Relaxed structures: Hg3SO6

Biaxial strain was applied to Hg3SO6 in the (0001) plane. Positive strain is tensile. Indices refer to the conventional cell of the ordered crystal (P3121). The atoms and the rest of the lattice relaxed, so that the only stress is the imposed one.

Hg3SO6 (P3121), relaxed in r2SCAN+D3(BJ) (VASP):
{"group": "P3_121", "cell": {"a": 7.097, "c": 10.007}, "sites": [["Hg", "3a", 0, 0.7069, "2/3"], ["Hg", "6c", 0.1917, 0.507, 0.3149], ["O", "6c", 0.0323, 0.84, 0.4047], ["O", "6c", 0.112, 0.4085, 0.5679], ["O", "6c", 0.1513, 0.4789, 0.0498], ["S", "3a", 0, 0.2296, "2/3"]]}

Hg3SO6 (P3121), relaxed in rev-vdW-DF2 (VASP):
{"group": "P3_121", "cell": {"a": 7.147, "c": 10.115}, "sites": [["Hg", "3a", 0, 0.7059, "2/3"], ["Hg", "6c", 0.1922, 0.5054, 0.3152], ["O", "6c", 0.0334, 0.8416, 0.4067], ["O", "6c", 0.115, 0.411, 0.5689], ["O", "6c", 0.1511, 0.4785, 0.0515], ["S", "3a", 0, 0.23, "2/3"]]}

Hg3SO6 (P3121), -1.2% biaxial strain in the (0001) plane, relaxed in r2SCAN+D3(BJ) (VASP):
{"group": "P3_121", "cell": {"a": 7.012, "c": 10.149}, "sites": [["Hg", "3a", 0, 0.7088, "2/3"], ["Hg", "6c", 0.1908, 0.5086, 0.3166], ["O", "6c", 0.0296, 0.8375, 0.4032], ["O", "6c", 0.1105, 0.4085, 0.5679], ["O", "6c", 0.1523, 0.4797, 0.0532], ["S", "3a", 0, 0.2294, "2/3"]]}

Hg3SO6 (P3121), -1.2% biaxial strain in the (0001) plane, relaxed in rev-vdW-DF2 (VASP):
{"group": "P3_121", "cell": {"a": 7.061, "c": 10.262}, "sites": [["Hg", "3a", 0, 0.708, "2/3"], ["Hg", "6c", 0.1918, 0.5065, 0.3172], ["O", "6c", 0.0311, 0.8395, 0.4055], ["O", "6c", 0.1142, 0.4115, 0.5692], ["O", "6c", 0.1514, 0.4787, 0.0545], ["S", "3a", 0, 0.2299, "2/3"]]}

Hg3SO6 (P3121), +1.2% biaxial strain in the (0001) plane, relaxed in r2SCAN+D3(BJ) (VASP):
{"group": "P3_121", "cell": {"a": 7.183, "c": 9.86}, "sites": [["Hg", "3a", 0, 0.7041, "2/3"], ["Hg", "6c", 0.1915, 0.5057, 0.313], ["O", "6c", 0.0344, 0.8424, 0.4062], ["O", "6c", 0.1132, 0.4079, 0.5677], ["O", "6c", 0.1517, 0.4792, 0.0473], ["S", "3a", 0, 0.2294, "2/3"]]}

Hg3SO6 (P3121), +1.2% biaxial strain in the (0001) plane, relaxed in rev-vdW-DF2 (VASP):
{"group": "P3_121", "cell": {"a": 7.232, "c": 9.963}, "sites": [["Hg", "3a", 0, 0.7033, "2/3"], ["Hg", "6c", 0.192, 0.5043, 0.3132], ["O", "6c", 0.0357, 0.8438, 0.408], ["O", "6c", 0.1157, 0.4105, 0.5686], ["O", "6c", 0.1516, 0.4789, 0.0492], ["S", "3a", 0, 0.23, "2/3"]]}

Hg3SO6 (P3121), +2.4% biaxial strain in the (0001) plane, relaxed in r2SCAN+D3(BJ) (VASP):
{"group": "P3_121", "cell": {"a": 7.268, "c": 9.713}, "sites": [["Hg", "3a", 0, 0.7008, "2/3"], ["Hg", "6c", 0.1906, 0.5045, 0.3113], ["O", "6c", 0.0366, 0.8446, 0.4077], ["O", "6c", 0.114, 0.4072, 0.5673], ["O", "6c", 0.1531, 0.4801, 0.0456], ["S", "3a", 0, 0.2291, "2/3"]]}

Hg3SO6 (P3121), +2.4% biaxial strain in the (0001) plane, relaxed in rev-vdW-DF2 (VASP):
{"group": "P3_121", "cell": {"a": 7.318, "c": 9.809}, "sites": [["Hg", "3a", 0, 0.6999, "2/3"], ["Hg", "6c", 0.1908, 0.5034, 0.3114], ["O", "6c", 0.0376, 0.8459, 0.4094], ["O", "6c", 0.1164, 0.4096, 0.5682], ["O", "6c", 0.1533, 0.4802, 0.0478], ["S", "3a", 0, 0.2296, "2/3"]]}

Hg3SO6 (P3121), +2.4% biaxial strain in the (0001) plane, other dimensions held, relaxed in r2SCAN+D3(BJ) (VASP):
{"group": "P3_121", "cell": {"a": 7.268, "c": 10.008}, "sites": [["Hg", "3a", 0, 0.7033, "2/3"], ["Hg", "6c", 0.1929, 0.5023, 0.3159], ["O", "6c", 0.0405, 0.8459, 0.407], ["O", "6c", 0.1158, 0.4113, 0.5707], ["O", "6c", 0.1479, 0.4762, 0.043], ["S", "3a", 0, 0.2324, "2/3"]]}

Hg3SO6 (P3121), +2.4% biaxial strain in the (0001) plane, other dimensions held, relaxed in rev-vdW-DF2 (VASP):
{"group": "P3_121", "cell": {"a": 7.318, "c": 10.115}, "sites": [["Hg", "3a", 0, 0.7021, "2/3"], ["Hg", "6c", 0.193, 0.5013, 0.3156], ["O", "6c", 0.0414, 0.8472, 0.4086], ["O", "6c", 0.1181, 0.4133, 0.5715], ["O", "6c", 0.1484, 0.4764, 0.0456], ["S", "3a", 0, 0.2326, "2/3"]]}
